Relaxed structures: Ni2InSb

Shear strain was applied to Ni2InSb between [001] and [010]. The strain is the decrease of the right angle between them, in hundredths of a radian. Indices refer to the conventional cell of the ordered crystal (Pmn21). Only the atoms relaxed in the strained cells.

Ni2InSb (Pmn21), +1.8% shear strain between [001] and [010], relaxed in PBEsol (VASP):
{"group": "Pm", "cell": {"a": 5.485, "b": 3.838, "c": 6.102, "beta": 91.03}, "sites": [["In", "1a", 0.3761, 0, 0.058], ["In", "1b", 0.8779, 0.5, 0.9422], ["Ni", "1a", 0.6677, 0, 0.7117], ["Ni", "1a", 0.8403, 0, 0.2472], ["Ni", "1b", 0.1673, 0.5, 0.2916], ["Ni", "1b", 0.3442, 0.5, 0.7487], ["Sb", "1a", 0.1127, 0, 0.581], ["Sb", "1b", 0.6139, 0.5, 0.4197]]}

Ni2InSb (Pmn21), +3.6% shear strain between [001] and [010], relaxed in PBEsol (VASP):
{"group": "Pm", "cell": {"a": 5.486, "b": 3.838, "c": 6.103, "beta": 92.06}, "sites": [["In", "1a", 0.3746, 0, 0.0584], ["In", "1b", 0.878, 0.5, 0.9421], ["Ni", "1a", 0.6675, 0, 0.7129], ["Ni", "1a", 0.8391, 0, 0.2449], ["Ni", "1b", 0.1668, 0.5, 0.2932], ["Ni", "1b", 0.347, 0.5, 0.7471], ["Sb", "1a", 0.1123, 0, 0.5817], ["Sb", "1b", 0.6147, 0.5, 0.4197]]}

Ni2InSb (Pmn21), +5.4% shear strain between [001] and [010], relaxed in PBEsol (VASP):
{"group": "Pm", "cell": {"a": 5.487, "b": 3.838, "c": 6.104, "beta": 93.09}, "sites": [["In", "1a", 0.3727, 0, 0.059], ["In", "1b", 0.8774, 0.5, 0.942], ["Ni", "1a", 0.667, 0, 0.7136], ["Ni", "1a", 0.8386, 0, 0.2428], ["Ni", "1b", 0.1661, 0.5, 0.2947], ["Ni", "1b", 0.3504, 0.5, 0.746], ["Sb", "1a", 0.1123, 0, 0.5827], ["Sb", "1b", 0.6155, 0.5, 0.4193]]}
